Crystal record: HfPtSi (P21/m)

The starting structure is a calculated one from the Alexandria database (agm001008476).

We optimised the atoms and lattice with plane-wave r2SCAN in our DFT code, keeping the symmetry. We then ran the hybrid HSE06 (our DFT code) on the result. For comparison we relaxed it with PBEsol (our DFT code).

Computing times, on virtual CPUs of a shared AMD EPYC server
Method | k-points | One run
r2SCAN (our DFT code) | 5×9×3 | 2 min on 2 CPUs
r2SCAN (VASP) | 5×9×3 | not given
PBEsol (our DFT code) | 5×9×3 | 2.5 min on 1 CPU
TM (VASP) | 5×9×3 | not given
r2SCAN+SOC (our DFT code) | 5×9×3 | 2.5 min on 8 CPUs
HSE06 (our DFT code) | 5×9×3 | 2 min on 12 CPUs
One run is the wall time to compute the 18-atom cell from scratch, at fixed geometry with those k-points, plus any analysis of its bands, orbitals and charges, which differs between methods.

HSE06 tends to make a metal's bands too wide and its moments too large, so a GGA is often nearer to measurement. The density of states is a broadened average over interpolated bands, and can be 20% or more from the value at the Fermi level itself.

The crystal is monoclinic (P21/m). Its primitive cell in POSCAR format:
HfPtSi
1.0
6.558 0 0.0011
0 3.9153 0
-0.0353 0 11.2441
Si Hf Pt
6 6 6
Direct
0.2417 0.75 0.4157
0.7583 0.25 0.5843
0.2703 0.75 0.7501
0.7297 0.25 0.2499
0.7597 0.75 0.9167
0.2403 0.25 0.0833
0.0211 0.75 0.2095
0.9789 0.25 0.7905
0.5276 0.75 0.1195
0.4724 0.25 0.8805
0.653 0.75 0.4213
0.347 0.25 0.5787
0.0118 0.75 0.5931
0.9882 0.25 0.4069
0.1484 0.75 0.9572
0.8516 0.25 0.0428
0.6333 0.75 0.7081
0.3667 0.25 0.2919

Formation energy (eV/atom): r2SCAN gives −1.154, PBEsol gives −1.156
Volume per atom (Å³): r2SCAN gives 16.04, PBEsol gives 15.82
Bulk modulus (GPa): PBEsol gives 208
Density of states within 0.4 eV of E_F (states/eV per atom): r2SCAN gives 0.25, HSE06 gives 0.18, PBEsol gives 0.28
Shear modulus (GPa): PBEsol gives 108
Debye temperature from elasticity (K): PBEsol gives 367

It has no band gap in r2SCAN. It has none in HSE06 either.

A sample of this composition has been made, with a cell that fits Pnma (quoted by Ackerbauer, 2009).

At 0 K, PBEsol finds no imaginary vibration at the zone centre.